Orthorhombic Zr4InBi from first principles

Zr4InBi was derived from Hf4InBi (Cmmm) by replacing Hf by Zr.

The geometry is from r2SCAN (VASP, 450 eV cutoff) under symmetry constraints. Single-point runs followed with the hybrid HSE06 (VASP). Values from PBEsol (VASP) and the machine-learned potential MACE-MPA-0 follow a separate relaxation.

Computing times, on virtual CPUs of a shared Intel Xeon server
Method | k-points | One run
r2SCAN (VASP) | 8×8×7 | not given
r2SCAN (GPAW) | 8×8×7 | 4.6 min on 8 CPUs
PBEsol (VASP) | 8×8×7 | not given
MVS (VASP) | 8×8×7 | not given
revTPSS (VASP) | 8×8×7 | not given
HSE06 (VASP) | 6×6×6 | not given
MACE-MPA-0 | n/a | under 1 s on 1 CPU
One run is the wall time to compute the 6-atom cell from scratch, at fixed geometry with those k-points, plus any analysis of its bands, orbitals and charges, which differs between methods. HSE06 (VASP) takes its exact exchange from every second k-point along each axis.

HSE06 tends to make a metal's bands too wide and its moments too large, so a GGA is often nearer to measurement. The density of states is a broadened average over interpolated bands, and can be 20% or more from the value at the Fermi level itself. The k-mesh alone can make changes of about 3% in the density of states, so its trend here is hardly resolved.

The crystal is orthorhombic (Cmmm). Its primitive cell in JSON:
{"lattice_angstrom": [[-4.9261, 0.0, 2.653], [4.9261, 0.0, 2.653], [0.0, 5.2923, 0.0]], "species": ["In", "Zr", "Zr", "Zr", "Zr", "Bi"], "fractional": [[0.0, 0.0, 0.0], [0.6649, 0.3351, 0.0], [0.3351, 0.6649, 0.0], [0.8375, 0.1625, 0.5], [0.1625, 0.8375, 0.5], [0.5, 0.5, 0.5]]}

At 0 K, MACE-MPA-0 finds no imaginary vibration in a supercell of 48 atoms.

Method | Formation energy (eV/atom) | Volume per atom (Å³) | Bulk modulus (GPa) | Density of states at E_F (states/eV per atom)
r2SCAN | −0.327 | 23.05 | n/a | 0.62
HSE06 | n/a | n/a | n/a | 0.40
PBEsol | −0.307 | 22.32 | n/a | 0.84
MACE-MPA-0 | −0.251 | 22.79 | 97 | n/a

It has no band gap in r2SCAN, and the states at the Fermi level are mainly Zr d. It has none in HSE06 either.